Relaxed structures: Sn2S3Se

Biaxial strain was applied to Sn2S3Se in the (0001) plane. Positive strain is tensile. The atoms and the rest of the lattice relaxed, so that the only stress is the imposed one.

Sn2S3Se (P3m1), -1.2% biaxial strain in the (0001) plane, relaxed in PBE+D3(BJ) (VASP):
{"group": "P3m1", "cell": {"a": 3.663, "c": 11.891}, "sites": [["S", "1b", "1/3", "2/3", 0.003], ["S", "1b", "1/3", "2/3", 0.4927], ["S", "1c", "2/3", "1/3", 0.2522], ["Se", "1a", 0, 0, 0.7561], ["Sn", "1a", 0, 0, 0.128], ["Sn", "1c", "2/3", "1/3", 0.6179]]}

Sn2S3Se (P3m1), -2.4% biaxial strain in the (0001) plane, relaxed in PBE+D3(BJ) (VASP):
{"group": "P3m1", "cell": {"a": 3.619, "c": 11.996}, "sites": [["S", "1b", "1/3", "2/3", 0.0027], ["S", "1b", "1/3", "2/3", 0.4928], ["S", "1c", "2/3", "1/3", 0.2522], ["Se", "1a", 0, 0, 0.7564], ["Sn", "1a", 0, 0, 0.1278], ["Sn", "1c", "2/3", "1/3", 0.6181]]}

Sn2S3Se (P3m1), -3.6% biaxial strain in the (0001) plane, relaxed in PBE+D3(BJ) (VASP):
{"group": "P3m1", "cell": {"a": 3.574, "c": 12.091}, "sites": [["S", "1b", "1/3", "2/3", 0.0023], ["S", "1b", "1/3", "2/3", 0.4927], ["S", "1c", "2/3", "1/3", 0.2524], ["Se", "1a", 0, 0, 0.7567], ["Sn", "1a", 0, 0, 0.1277], ["Sn", "1c", "2/3", "1/3", 0.6183]]}

Sn2S3Se (P3m1), -3.6% biaxial strain in the (0001) plane, other dimensions held, relaxed in PBE+D3(BJ) (VASP):
{"group": "P3m1", "cell": {"a": 3.574, "c": 11.785}, "sites": [["S", "1b", "1/3", "2/3", 0.4894], ["S", "1b", "1/3", "2/3", 0.9996], ["S", "1c", "2/3", "1/3", 0.2555], ["Se", "1a", 0, 0, 0.7595], ["Sn", "1a", 0, 0, 0.128], ["Sn", "1c", "2/3", "1/3", 0.6179]]}
